Relaxed structures: CoNiSi4

Films of CoNiSi4 with (101) faces were cut to different thicknesses. Each has the bulk's composition, and bare surfaces. Indices refer to the conventional cell of the ordered crystal (P4/mmm). On the cubic axes of the simpler crystal in which Co and Ni aren't told apart, (101) is of the type {111}. The in-plane lattice was held at the bulk's, and all atoms relaxed.

The (101) surface of CoNiSi4 (P4/mmm), 6.2 Å film, relaxed in PBEsol (VASP):
12
Lattice="6.5263 0 0 0 3.7752 0 0 0 17.6442" pbc="T T F"
Si 0.022 0 6.627
Si 3.22 1.888 6.6
Ni 4.342 0 7.267
Co 1.077 1.888 7.294
Si 2.154 0 8.042
Si 5.442 1.888 8.058
Si 4.347 0 9.602
Si 1.059 1.888 9.586
Ni 2.159 0 10.377
Co 5.424 1.888 10.351
Si 6.479 0 11.017
Si 3.281 1.888 11.044

The (101) surface of CoNiSi4 (P4/mmm), 9.2 Å film, relaxed in PBEsol (VASP):
18
Lattice="6.5263 0 0 0 3.7752 0 0 0 20.7236" pbc="T T F"
Si 0.018 0 6.58
Si 3.212 1.888 6.552
Ni 4.331 0 7.235
Co 1.064 1.888 7.261
Si 2.145 0 8.033
Si 5.426 1.888 8.048
Si 1.048 1.888 9.535
Si 4.357 0 9.566
Ni 2.159 0 10.362
Co 5.422 1.888 10.362
Si 6.486 0 11.157
Si 3.269 1.888 11.189
Si 2.173 0 12.691
Si 5.418 1.888 12.675
Ni 6.513 0 13.489
Co 3.253 1.888 13.463
Si 4.299 0 14.144
Si 1.105 1.888 14.172

The (101) surface of CoNiSi4 (P4/mmm), 12.3 Å film, relaxed in PBEsol (VASP):
24
Lattice="6.5263 0 0 0 3.7752 0 0 0 23.803" pbc="T T F"
Si 0.046 0 6.617
Si 3.239 1.888 6.579
Ni 4.366 0 7.253
Co 1.104 1.888 7.299
Si 2.183 0 8.033
Si 5.461 1.888 8.044
Si 4.363 0 9.575
Si 1.058 1.888 9.568
Ni 2.168 0 10.364
Co 5.427 1.888 10.356
Si 6.494 0 11.122
Si 3.273 1.888 11.154
Si 5.387 1.888 12.649
Si 2.165 0 12.681
Ni 6.492 0 13.439
Co 3.233 1.888 13.447
Si 4.296 0 14.228
Si 1.075 1.888 14.235
Si 6.476 0 15.77
Si 3.199 1.888 15.759
Co 1.03 1.888 16.504
Ni 4.294 0 16.55
Si 2.087 0 17.186
Si 5.421 1.888 17.224
